Crystal record: CsOsBr6 (R-3m)

The starting structure is a calculated one from the Open Quantum Materials Database.

Structure relaxed by HSE06 in the program VASP. Also run on that structure: rVV10+SOC (VASP). Relaxed separately: r2SCAN (VASP).

Computing times, on virtual CPUs of a shared AMD EPYC server
Method | k-points | One run
HSE06 (VASP) | 3×3×3 | 8.5 min on 16 CPUs
r2SCAN (VASP) | 4×4×4 | 2.9 min on 6 CPUs
rVV10+SOC (VASP) | 4×4×4 | 5.9 min on 4 CPUs
rSCAN (VASP) | 4×4×4 | 5.2 min on 4 CPUs
N12-SX (VASP) | 3×3×3 | 6.5 min on 16 CPUs
One run is the wall time to compute the 8-atom cell from scratch, at fixed geometry with those k-points, plus any analysis of its bands, orbitals and charges, which differs between methods. Semilocal runs correct the energies, forces and stresses of HSE06 (VASP) for a coarse k-mesh, and a single run's time leaves them out.

A machine-learned potential finds that this structure, once disturbed, distorts and gains at least 12 meV per atom. The formation energy's elemental references include the Br2 molecule. The HSE06 k-mesh is coarse, which can put its gap about 0.05 eV off. The spins were started parallel, and another order may lie lower.

Property | Method and value
Band gap (eV) | HSE06 gives 1.31, r2SCAN gives 0.55, rVV10+SOC gives 0.23
Formation energy (eV/atom) | HSE06 gives −0.736, r2SCAN gives −0.856
Spin moment per atom (μB) | HSE06 gives 0.38, r2SCAN gives 0.37, rVV10+SOC gives 0.34
Volume per atom (Å³) | HSE06 gives 39.21, r2SCAN gives 37.30
Harmonic-mean electron mass (m_e) | r2SCAN gives 0.610

In HSE06 the conduction edge is mainly Os d.

At 0 K, PBEsol in the program GPAW finds a vibration that is very soft or unstable.

The crystal is trigonal (R-3m). Its primitive cell in JSON:
{"lattice_angstrom": [[3.6925, 2.1319, 6.6413], [-3.6925, 2.1319, 6.6413], [0.0, -4.2638, 6.6413]], "species": ["Br", "Br", "Br", "Br", "Br", "Br", "Cs", "Os"], "fractional": [[0.5858, 0.1148, 0.5858], [0.4142, 0.8852, 0.4142], [0.5858, 0.5858, 0.1148], [0.4142, 0.4142, 0.8852], [0.1148, 0.5858, 0.5858], [0.8852, 0.4142, 0.4142], [0.0, 0.0, 0.0], [0.5, 0.5, 0.5]]}